Relaxed structures: KTlTe2

In KTlTe2, one Te atom in 16 was replaced by As, Sb or I. All runs used one cell of 32 atoms, in which the atoms and the lattice relaxed.

KTlTe2 (I4/mcm), relaxed in r2SCAN+D4 (our DFT code):
{"group": "I4/mcm", "cell": {"a": 8.66, "c": 7.466}, "sites": [["K", "4a", 0, 0, 0.25], ["Te", "8h", 0.1813, 0.3187, 0], ["Tl", "4b", 0, 0.5, 0.25]]}

KTlTe2 (I4/mcm), relaxed in r2SCAN0 (our DFT code):
{"group": "I4/mcm", "cell": {"a": 8.682, "c": 7.457}, "sites": [["K", "4a", 0, 0, 0.25], ["Te", "8h", 0.1777, 0.3223, 0], ["Tl", "4b", 0, 0.5, 0.25]]}

As substituting for Te in KTlTe2 (I4/mcm), 1 in 16, spin-polarized, relaxed in r2SCAN (our DFT code):
{"group": "Imm2", "cell": {"a": 12.277, "b": 15.03, "c": 12.307}, "sites": [["As", "2a", 0, 0, 0.8299], ["K", "8e", 0.248, 0.3718, 0.2485], ["K", "8e", 0.2485, 0.1237, 0.2509], ["Te", "2a", 0, 0, 0.1825], ["Te", "2b", 0, 0.5, 0.1786], ["Te", "2b", 0, 0.5, 0.8197], ["Te", "4c", 0.1798, 0, 0.5062], ["Te", "4c", 0.1816, 0.5, 0.4971], ["Te", "4d", 0, 0.2476, 0.32], ["Te", "4d", 0, 0.2531, 0.6801], ["Te", "8e", 0.1794, 0.2486, 0.9999], ["Tl", "4d", 0, 0.1203, 0.9941], ["Tl", "4d", 0, 0.1253, 0.5031], ["Tl", "4d", 0, 0.3739, 0.9991], ["Tl", "4d", 0, 0.3748, 0.4964]]}

As substituting for Te in KTlTe2 (I4/mcm), 1 in 16, spin-polarized, relaxed in PBEsol (our DFT code):
{"group": "Imm2", "cell": {"a": 12.014, "b": 14.748, "c": 12.042}, "sites": [["As", "2a", 0, 0, 0.8213], ["K", "8e", 0.2483, 0.1239, 0.2515], ["K", "8e", 0.2499, 0.1274, 0.75], ["Te", "2a", 0, 0, 0.1849], ["Te", "2b", 0, 0.5, 0.1843], ["Te", "2b", 0, 0.5, 0.8151], ["Te", "4c", 0.1847, 0, 0.5062], ["Te", "4c", 0.1871, 0.5, 0.4983], ["Te", "4d", 0, 0.2479, 0.3145], ["Te", "4d", 0, 0.254, 0.6852], ["Te", "8e", 0.1845, 0.249, 0.0006], ["Tl", "4d", 0, 0.1197, 0.9901], ["Tl", "4d", 0, 0.1256, 0.503], ["Tl", "4d", 0, 0.3739, 0.9998], ["Tl", "4d", 0, 0.3751, 0.4958]]}

As substituting for Te in KTlTe2 (I4/mcm), 1 in 16, spin-polarized, relaxed in r2SCAN+D4 (our DFT code):
{"group": "Imm2", "cell": {"a": 12.173, "b": 14.952, "c": 12.197}, "sites": [["As", "2a", 0, 0, 0.8274], ["K", "8e", 0.2486, 0.1237, 0.251], ["K", "8e", 0.2486, 0.3719, 0.2489], ["Te", "2a", 0, 0, 0.1836], ["Te", "2b", 0, 0.5, 0.1806], ["Te", "2b", 0, 0.5, 0.818], ["Te", "4c", 0.1815, 0, 0.5061], ["Te", "4c", 0.1834, 0.5, 0.4973], ["Te", "4d", 0, 0.2477, 0.3181], ["Te", "4d", 0, 0.253, 0.6818], ["Te", "8e", 0.181, 0.2487, 0], ["Tl", "4d", 0, 0.1203, 0.9934], ["Tl", "4d", 0, 0.1253, 0.5029], ["Tl", "4d", 0, 0.3739, 0.9993], ["Tl", "4d", 0, 0.3748, 0.4963]]}

As substituting for Te in KTlTe2 (I4/mcm), 1 in 16, spin-polarized, relaxed in r2SCAN0 (our DFT code):
{"group": "Imm2", "cell": {"a": 12.216, "b": 14.911, "c": 12.247}, "sites": [["As", "2a", 0, 0, 0.8325], ["K", "8e", 0.2473, 0.3717, 0.2479], ["K", "8e", 0.2487, 0.1236, 0.2507], ["Te", "2a", 0, 0, 0.1809], ["Te", "2b", 0, 0.5, 0.1767], ["Te", "2b", 0, 0.5, 0.8215], ["Te", "4c", 0.1781, 0, 0.5052], ["Te", "4c", 0.1797, 0.5, 0.4969], ["Te", "4d", 0, 0.248, 0.3222], ["Te", "4d", 0, 0.2524, 0.6785], ["Te", "8e", 0.1775, 0.2486, 0.9998], ["Tl", "4d", 0, 0.1209, 0.9956], ["Tl", "4d", 0, 0.1252, 0.5028], ["Tl", "4d", 0, 0.374, 0.9989], ["Tl", "4d", 0, 0.3749, 0.4973]]}

As substituting for Te in KTlTe2 (I4/mcm), 1 in 16, spin-polarized, relaxed in HSE06 (VASP):
{"group": "Imm2", "cell": {"a": 12.281, "b": 14.984, "c": 12.318}, "sites": [["As", "2a", 0, 0, 0.8334], ["K", "8e", 0.2469, 0.3716, 0.2477], ["K", "8e", 0.2487, 0.1236, 0.2507], ["Te", "2a", 0, 0, 0.1822], ["Te", "2b", 0, 0.5, 0.1765], ["Te", "2b", 0, 0.5, 0.8208], ["Te", "4c", 0.1783, 0, 0.5059], ["Te", "4c", 0.18, 0.5, 0.4963], ["Te", "4d", 0, 0.2474, 0.3218], ["Te", "4d", 0, 0.2531, 0.6785], ["Te", "8e", 0.1778, 0.2486, 0.9998], ["Tl", "4d", 0, 0.1208, 0.9963], ["Tl", "4d", 0, 0.1252, 0.5032], ["Tl", "4d", 0, 0.3739, 0.9985], ["Tl", "4d", 0, 0.3748, 0.4965]]}

Sb substituting for Te in KTlTe2 (I4/mcm), 1 in 16, spin-polarized, relaxed in r2SCAN (our DFT code):
{"group": "Imm2", "cell": {"a": 12.336, "b": 15.072, "c": 12.311}, "sites": [["K", "8e", 0.2424, 0.3702, 0.2486], ["K", "8e", 0.2485, 0.1235, 0.251], ["Sb", "2a", 0, 0, 0.8148], ["Te", "2a", 0, 0, 0.1819], ["Te", "2b", 0, 0.5, 0.1782], ["Te", "2b", 0, 0.5, 0.8194], ["Te", "4c", 0.1792, 0, 0.5069], ["Te", "4c", 0.1805, 0.5, 0.4974], ["Te", "4d", 0, 0.2472, 0.3212], ["Te", "4d", 0, 0.2519, 0.681], ["Te", "8e", 0.1795, 0.2503, 0.0009], ["Tl", "4d", 0, 0.1224, 0.9951], ["Tl", "4d", 0, 0.1249, 0.5034], ["Tl", "4d", 0, 0.3741, 0.9986], ["Tl", "4d", 0, 0.3745, 0.4981]]}

Sb substituting for Te in KTlTe2 (I4/mcm), 1 in 16, spin-polarized, relaxed in PBEsol (our DFT code):
{"group": "Imm2", "cell": {"a": 12.13, "b": 14.615, "c": 12.061}, "sites": [["K", "8e", 0.2431, 0.3709, 0.2505], ["K", "8e", 0.2487, 0.124, 0.2515], ["Sb", "2a", 0, 0, 0.801], ["Te", "2a", 0, 0, 0.1858], ["Te", "2b", 0, 0.5, 0.1848], ["Te", "2b", 0, 0.5, 0.8132], ["Te", "4c", 0.1854, 0, 0.5075], ["Te", "4c", 0.1871, 0.5, 0.4995], ["Te", "4d", 0, 0.2479, 0.3141], ["Te", "4d", 0, 0.2499, 0.689], ["Te", "8e", 0.1861, 0.2501, 0.0011], ["Tl", "4d", 0, 0.121, 0.9908], ["Tl", "4d", 0, 0.1251, 0.5019], ["Tl", "4d", 0, 0.3735, 0.999], ["Tl", "4d", 0, 0.3743, 0.4995]]}

Sb substituting for Te in KTlTe2 (I4/mcm), 1 in 16, spin-polarized, relaxed in r2SCAN+D4 (our DFT code):
{"group": "Imm2", "cell": {"a": 12.225, "b": 14.992, "c": 12.207}, "sites": [["K", "8e", 0.2431, 0.3703, 0.2491], ["K", "8e", 0.2486, 0.1235, 0.2511], ["Sb", "2a", 0, 0, 0.8126], ["Te", "2a", 0, 0, 0.1832], ["Te", "2b", 0, 0.5, 0.18], ["Te", "2b", 0, 0.5, 0.8178], ["Te", "4c", 0.1809, 0, 0.507], ["Te", "4c", 0.1825, 0.5, 0.4975], ["Te", "4d", 0, 0.2473, 0.3193], ["Te", "4d", 0, 0.252, 0.6826], ["Te", "8e", 0.1813, 0.2504, 0.001], ["Tl", "4d", 0, 0.1224, 0.9946], ["Tl", "4d", 0, 0.1251, 0.5032], ["Tl", "4d", 0, 0.3742, 0.9987], ["Tl", "4d", 0, 0.3746, 0.4979]]}

Sb substituting for Te in KTlTe2 (I4/mcm), 1 in 16, spin-polarized, relaxed in r2SCAN0 (our DFT code):
{"group": "Imm2", "cell": {"a": 12.262, "b": 14.962, "c": 12.258}, "sites": [["K", "8e", 0.2424, 0.3703, 0.2479], ["K", "8e", 0.2488, 0.1234, 0.2509], ["Sb", "2a", 0, 0, 0.8184], ["Te", "2a", 0, 0, 0.1802], ["Te", "2b", 0, 0.5, 0.1766], ["Te", "2b", 0, 0.5, 0.8214], ["Te", "4c", 0.1775, 0, 0.5057], ["Te", "4c", 0.1788, 0.5, 0.497], ["Te", "4d", 0, 0.2475, 0.3234], ["Te", "4d", 0, 0.2518, 0.679], ["Te", "8e", 0.1777, 0.2504, 0.001], ["Tl", "4d", 0, 0.1231, 0.9966], ["Tl", "4d", 0, 0.1248, 0.5034], ["Tl", "4d", 0, 0.3744, 0.9987], ["Tl", "4d", 0, 0.3746, 0.4984]]}

Sb substituting for Te in KTlTe2 (I4/mcm), 1 in 16, spin-polarized, relaxed in HSE06 (VASP):
{"group": "Imm2", "cell": {"a": 12.338, "b": 15.03, "c": 12.311}, "sites": [["K", "8e", 0.2414, 0.3703, 0.248], ["K", "8e", 0.2483, 0.1233, 0.2508], ["Sb", "2a", 0, 0, 0.8166], ["Te", "2a", 0, 0, 0.1802], ["Te", "2b", 0, 0.5, 0.1763], ["Te", "2b", 0, 0.5, 0.8206], ["Te", "4c", 0.1775, 0, 0.5069], ["Te", "4c", 0.1789, 0.5, 0.4969], ["Te", "4d", 0, 0.2469, 0.3234], ["Te", "4d", 0, 0.2522, 0.6799], ["Te", "8e", 0.178, 0.2505, 0.0008], ["Tl", "4d", 0, 0.1229, 0.9958], ["Tl", "4d", 0, 0.125, 0.5044], ["Tl", "4d", 0, 0.3743, 0.9981], ["Tl", "4d", 0, 0.3746, 0.4984]]}

I substituting for Te in KTlTe2 (I4/mcm), 1 in 16, relaxed in r2SCAN (our DFT code):
{"group": "Imm2", "cell": {"a": 12.339, "b": 15.042, "c": 12.347}, "sites": [["I", "2a", 0, 0, 0.8244], ["K", "8e", 0.2462, 0.3755, 0.7483], ["K", "8e", 0.2495, 0.1259, 0.7483], ["Te", "2a", 0, 0, 0.1897], ["Te", "2b", 0, 0.5, 0.1788], ["Te", "2b", 0, 0.5, 0.8139], ["Te", "4c", 0.1819, 0.5, 0.4958], ["Te", "4c", 0.1829, 0, 0.5004], ["Te", "4d", 0, 0.2471, 0.3159], ["Te", "4d", 0, 0.2536, 0.6781], ["Te", "8e", 0.1845, 0.2528, 0.9975], ["Tl", "4d", 0, 0.1243, 0.5007], ["Tl", "4d", 0, 0.1369, 0.0262], ["Tl", "4d", 0, 0.3754, 0.4949], ["Tl", "4d", 0, 0.3771, 0.9962]]}

I substituting for Te in KTlTe2 (I4/mcm), 1 in 16, relaxed in PBEsol (our DFT code):
{"group": "Imm2", "cell": {"a": 12.099, "b": 14.72, "c": 12.114}, "sites": [["I", "2a", 0, 0, 0.8231], ["K", "8e", 0.2469, 0.3758, 0.7481], ["K", "8e", 0.2496, 0.1262, 0.748], ["Te", "2a", 0, 0, 0.1967], ["Te", "2b", 0, 0.5, 0.183], ["Te", "2b", 0, 0.5, 0.808], ["Te", "4c", 0.1871, 0.5, 0.4953], ["Te", "4c", 0.1879, 0, 0.5007], ["Te", "4d", 0, 0.2459, 0.311], ["Te", "4d", 0, 0.2552, 0.683], ["Te", "8e", 0.1895, 0.2523, 0.9972], ["Tl", "4d", 0, 0.1245, 0.5021], ["Tl", "4d", 0, 0.1364, 0.0268], ["Tl", "4d", 0, 0.3756, 0.4938], ["Tl", "4d", 0, 0.3769, 0.9953]]}

I substituting for Te in KTlTe2 (I4/mcm), 1 in 16, relaxed in r2SCAN+D4 (our DFT code):
{"group": "Imm2", "cell": {"a": 12.237, "b": 14.956, "c": 12.244}, "sites": [["I", "2a", 0, 0, 0.8229], ["K", "8e", 0.2467, 0.3755, 0.7482], ["K", "8e", 0.2496, 0.1259, 0.7482], ["Te", "2a", 0, 0, 0.1916], ["Te", "2b", 0, 0.5, 0.1803], ["Te", "2b", 0, 0.5, 0.812], ["Te", "4c", 0.1837, 0.5, 0.4958], ["Te", "4c", 0.1844, 0, 0.5004], ["Te", "4d", 0, 0.2471, 0.3144], ["Te", "4d", 0, 0.2538, 0.6801], ["Te", "8e", 0.1861, 0.2525, 0.9974], ["Tl", "4d", 0, 0.1244, 0.5011], ["Tl", "4d", 0, 0.1367, 0.026], ["Tl", "4d", 0, 0.3755, 0.4951], ["Tl", "4d", 0, 0.3771, 0.996]]}

I substituting for Te in KTlTe2 (I4/mcm), 1 in 16, relaxed in HSE06 (VASP):
{"group": "Imm2", "cell": {"a": 12.346, "b": 14.987, "c": 12.352}, "sites": [["I", "2a", 0, 0, 0.8271], ["K", "8e", 0.2458, 0.3755, 0.7485], ["K", "8e", 0.2499, 0.1261, 0.7481], ["Te", "2a", 0, 0, 0.189], ["Te", "2b", 0, 0.5, 0.1769], ["Te", "2b", 0, 0.5, 0.8156], ["Te", "4c", 0.18, 0.5, 0.4955], ["Te", "4c", 0.1813, 0, 0.5003], ["Te", "4d", 0, 0.2467, 0.317], ["Te", "4d", 0, 0.2537, 0.6762], ["Te", "8e", 0.183, 0.2528, 0.9979], ["Tl", "4d", 0, 0.1242, 0.5005], ["Tl", "4d", 0, 0.1369, 0.0268], ["Tl", "4d", 0, 0.3752, 0.4944], ["Tl", "4d", 0, 0.377, 0.9962]]}
